Relaxed structures: GeO2

Films of GeO2 with (100) faces were cut to different thicknesses. Each has the bulk's composition, and bare surfaces. The in-plane lattice was held at the bulk's, and all atoms relaxed.

The (100) surface of GeO2 (P42/mnm), 17.7 Å film, relaxed in PBEsol:
24
Lattice="4.428 0 0 0 2.8841 0 0 0 30.2134" pbc="T T F"
O 3.782 1.442 6.377
Ge 4.316 0 7.353
O 0.982 1.442 8.114
O 3.113 0 8.753
Ge 2.178 1.442 9.558
O 1.307 0 10.395
O 3.521 1.442 10.94
Ge 4.396 0 11.779
O 0.844 1.442 12.62
O 3.06 0 13.158
Ge 2.184 1.442 13.998
O 1.312 0 14.841
O 3.526 1.442 15.373
Ge 4.398 0 16.215
O 0.846 1.442 17.055
O 3.058 0 17.593
Ge 2.182 1.442 18.434
O 1.307 0 19.274
O 3.521 1.442 19.818
Ge 4.392 0 20.655
O 0.899 1.442 21.46
O 3.196 0 22.1
Ge 2.102 1.442 22.86
O 1.568 0 23.837
